Trigonal HfV2Rh9 from first principles

This crystal was built from VRh3 (Pm-3m) by replacing 33.3% of the V by Hf in an ordered pattern.

r2SCAN: meta-GGA DFT (our DFT code), gave the structure
HSE06: hybrid DFT (our DFT code), relaxed for itself
PBEsol: plane-wave DFT (our DFT code), relaxed for itself

Computing times, on virtual CPUs of a shared AMD EPYC server
Method | k-points | One run
r2SCAN (our DFT code) | 7×7×5 | 77 s on 1 CPU
PBEsol (our DFT code) | 7×7×5 | 52 s on 1 CPU
r2SCAN+SOC (our DFT code) | 7×7×5 | 1.7 min on 2 CPUs
HISS (our DFT code) | 7×7×5 | 82 s on 8 CPUs
HSE06 (our DFT code) | 7×7×5 | 74 s on 8 CPUs
RPA@r2SCAN (VASP) | n/a | not given
One run is the wall time to compute the 12-atom cell from scratch, at fixed geometry with those k-points, plus any analysis of its bands, orbitals and charges, which differs between methods. The RPA's time for a cell covers about twenty starts of its program, on the primitive cell and several k-meshes, which count as one run.

HSE06 tends to make a metal's bands too wide and its moments too large, so a GGA is often nearer to measurement. The density of states is a broadened average over interpolated bands, and can be 20% or more from the value at the Fermi level itself.

data_HfV2Rh9
_symmetry_space_group_name_H-M 'P-3m1'
_symmetry_Int_Tables_number 164
_cell_length_a 5.409
_cell_length_b 5.409
_cell_length_c 6.615
_cell_angle_alpha 90
_cell_angle_beta 90
_cell_angle_gamma 120
loop_
_atom_site_label
_atom_site_fract_x
_atom_site_fract_y
_atom_site_fract_z
Hf1 0 0 0
V1 0.6667 0.3333 0.3297
Rh1 0 0.5 0
Rh2 0.1701 0.3402 0.341

Formation energy (eV/atom): r2SCAN gives −0.528, HSE06 gives −0.630, PBEsol gives −0.501
Volume per atom (Å³): r2SCAN gives 13.97, HSE06 gives 13.77, PBEsol gives 13.75
Bulk modulus (GPa): PBEsol gives 272
Density of states within 0.4 eV of E_F (states/eV per atom): r2SCAN gives 0.67, HSE06 gives 0.43, PBEsol gives 0.72
Shear modulus (GPa): PBEsol gives 155
Debye temperature from elasticity (K): PBEsol gives 494

It has no band gap in r2SCAN, and the states at the Fermi level are mainly Rh d. It has none in HISS or HSE06 either. The machine-learned potential SevenNet-0 disagrees on the shear modulus, giving 70 GPa.

At 0 K, r2SCAN finds no imaginary vibration at the zone centre. Its r2SCAN energy of mixing from VRh3 and HfRh3 in the Pm-3m structure is +8 meV/atom. The RPA's numerical error is about 5 meV per atom in a crystal with a clear gap and 15 in one without, or at times three times that, so it doesn't resolve smaller differences. Between two structures, the frozen 4f shell of Hf can add up to 5 meV per atom for each 1% by which their volumes differ. In RPA@r2SCAN (VASP), at the r2SCAN geometry, this crystal's formation energy from the elements is −0.518 eV/atom, and its energy of mixing from VRh3 and HfRh3 in the Pm-3m structure is 6.4 meV/atom.